Monoclinic La3YRh4 from first principles

This crystal was derived from LaRh (Cmcm) by replacing 25% of the La by Y in an ordered pattern.

The geometry is from r2SCAN (500 eV cutoff) under symmetry constraints. Values from the hybrid HSE12+SOC and PBEsol follow a separate relaxation.

Computing times, on virtual CPUs of a shared AMD EPYC server
Method | k-points | One run
r2SCAN | 7×7×7 | 3.3 min on 1 CPU
PBEsol | 7×7×7 | 2 min on 1 CPU
HSE12+SOC | 6×6×6 | 17 min on 16 CPUs
One run is the wall time to compute the 8-atom cell from scratch, at fixed geometry with those k-points, plus any analysis of its bands, orbitals and charges, which differs between methods.

HSE12+SOC tends to make a metal's bands too wide and its moments too large, so a GGA is often nearer to measurement. HSE12 is a refit of the screened hybrid HSE06, with more exact exchange. The density of states is a broadened average over interpolated bands, and can be 20% or more from the value at the Fermi level itself.

The crystal is monoclinic (Cm). Its primitive cell in POSCAR format:
La3YRh4
1.0
3.9403 0.0012 4.1542
-3.9403 -0.0012 4.1542
1.9684 -5.602 0
Rh Y La
4 1 3
Direct
0.5741 0.1759 0.1805
0.0895 0.6605 0.1653
0.4225 0.8336 0.8231
0.9164 0.3275 0.8231
0.4429 0.3071 0.7242
0.9457 0.8043 0.7205
0.5545 0.6955 0.2817
0.0545 0.1955 0.2817

Property | Method and value
Formation energy (eV/atom) | r2SCAN gives −0.777, PBEsol gives −0.678
Volume per atom (Å³) | r2SCAN gives 22.93, HSE12+SOC gives 22.81, PBEsol gives 22.04
Bulk modulus (GPa) | PBEsol gives 90
Density of states within 0.4 eV of E_F (states/eV per atom) | r2SCAN gives 0.45, HSE12+SOC gives 0.29, PBEsol gives 0.49
Shear modulus (GPa) | PBEsol gives 22
Debye temperature from elasticity (K) | PBEsol gives 193

It has no band gap in r2SCAN, and the states at the Fermi level are mainly La d and Rh d. It has none in HSE12+SOC either.

At 0 K, r2SCAN finds no imaginary vibration at the zone centre. Its r2SCAN energy of mixing from LaRh and YRh in the Cmcm structure is +8 meV/atom.